Crystal record: Cs2PbGeI6 (P4/m)

This crystal was derived from CsSnI3 (P4/mbm) by replacing Sn by Pb, then replacing 50% of the Pb by Ge in an ordered pattern.

How was it computed?
GPAW relaxed the cell in PBE, with GPAW's PBE PAW data sets, plane waves to 550 eV, Gaussian smearing of 0.02 eV. That geometry also served for the hybrid PBE0 (VASP). A copy was also relaxed with the machine-learned potential PET-MAD-S 1.6.

Computing times, on virtual CPUs of a shared server
Method | k-points | One run
PBE (GPAW) | 3×3×4 | 2.6 min on 2 CPUs
TPSS (VASP) | 3×3×4 | not given
PBE0 (VASP) | 2×2×2 | not given
PET-MAD-S 1.6 | n/a | under 1 s on 1 CPU
One run is the wall time to compute the 10-atom cell from scratch, at fixed geometry with those k-points, plus any analysis of its bands, orbitals and charges, which differs between methods.

A machine-learned potential finds that this structure, once disturbed, distorts and gains at least 16 meV per atom. Spin-orbit coupling is left out of the properties listed below, though the crystal holds I and Pb. The formation energy's elemental references include the I2 molecule.

What does the calculation predict?
Property | PBE | PBE0 | PET-MAD-S 1.6
Band gap (eV) | 1.01 | 2.27 | n/a
Formation energy (eV/atom) | −1.055 | n/a | −1.194
Volume per atom (Å³) | 47.13 | n/a | 45.83
Bulk modulus (GPa) | 16 | n/a | 17
Harmonic-mean electron mass (m_e) | 0.179 | n/a | n/a

In PBE the gap is direct; the valence edge is mainly I p; the conduction edge is mainly Ge p.

What is known of its stability?
At 0 K, PBE finds it unstable, with imaginary vibration at the zone centre (down to 115i cm⁻¹).

Where are the atoms?
The crystal is tetragonal (P4/m). Its primitive cell in fractional coordinates:
a, b, c = 8.624, 8.624, 6.337 Å; α, β, γ = 90°, 90°, 90°
Ge 0.5 0.5 0.5
Pb 0 0 0.5
I 0.7912 0.6899 0.5
I 0.6899 0.2088 0.5
I 0.5 0.5 0
I 0 0 0
I 0.2088 0.3101 0.5
I 0.3101 0.7912 0.5
Cs 0 0.5 0
Cs 0.5 0 0